Orthorhombic TaIrCoPt from first principles

TaIrCoPt was derived from TaRhCoPt (Pmmm) by replacing Rh by Ir.

Method
VASP relaxed the cell in r2SCAN, with PBE PAW potentials (Co, Ta_pv, Ir, Pt), a 500 eV cutoff, Gaussian smearing of 0.1 eV. That geometry also served for PBEsol+SOC (VASP). A copy was also relaxed with PBEsol (VASP).

Computing times, on virtual CPUs of a shared Intel Xeon server
Method | k-points | One run
r2SCAN (VASP) | 10×9×9 | not given
PBEsol (VASP) | 10×9×9 | not given
PBEsol+SOC (VASP) | 10×9×9 | not given
revTPSS (VASP) | 10×9×9 | not given
PBEsol+DMFT (w2dynamics) | 12×12×12 | 8.1 min on 8 CPUs
One run is the wall time to compute the 4-atom cell from scratch, at fixed geometry with those k-points, plus any analysis of its bands, orbitals and charges, which differs between methods. DMFT's k-points and times are for primitive cells, which can have fewer atoms, and one run covers its bands and all the iterations of its loop.

r2SCAN tends to overstate a metal's moments. The Fermi velocity is from interpolated bands, which at times puts it 10 to 20% too low. The density of states is a broadened average over interpolated bands, and can be 20% or more from the value at the Fermi level itself. Bulk TaIrCoPt was computed with parallel spins. At its relaxed geometry under PBEsol, the lower of two antiparallel starts ends within 15 meV per magnetic atom, so the true order is left open. That test may not hold for r2SCAN, which finds much larger moments.

Structure
The crystal is orthorhombic (Pmmm). Its primitive cell in JSON:
{"lattice_angstrom": [[0.0, 0.0, -3.8115], [0.0, 3.8261, 0.0], [3.9222, 0.0, 0.0]], "species": ["Co", "Ir", "Ta", "Pt"], "fractional": [[0.5, 0.0, 0.5], [0.5, 0.5, 0.0], [0.0, 0.0, 0.0], [0.0, 0.5, 0.5]]}

Stability
At 0 K, the machine-learned potential PET-OMat-S finds no imaginary vibration in a supercell of 32 atoms.

Properties
Property | Method and value
Formation energy (eV/atom) | r2SCAN gives −0.558, PBEsol gives −0.560
Spin moment per atom (μB) | r2SCAN gives 0.24, PBEsol gives 0.15, PBEsol+SOC gives 0.18
Volume per atom (Å³) | r2SCAN gives 14.30, PBEsol gives 13.97
Density of states at E_F (states/eV per atom) | r2SCAN gives 0.29, PBEsol gives 0.52, PBEsol+SOC gives 0.50
Mean Fermi velocity (10⁵ m/s) | r2SCAN gives 4.4, PBEsol gives 3.4

It has no band gap in r2SCAN. Dynamical mean-field theory (PBEsol+DMFT in w2dynamics; U = 7.3 eV and J = 0.88 eV on Co d) describes the paramagnet at 600 K. Such results depend on U and J. The paramagnet is a Fermi liquid. It has a mass enhancement of 1.5 and no large unscreened d moment.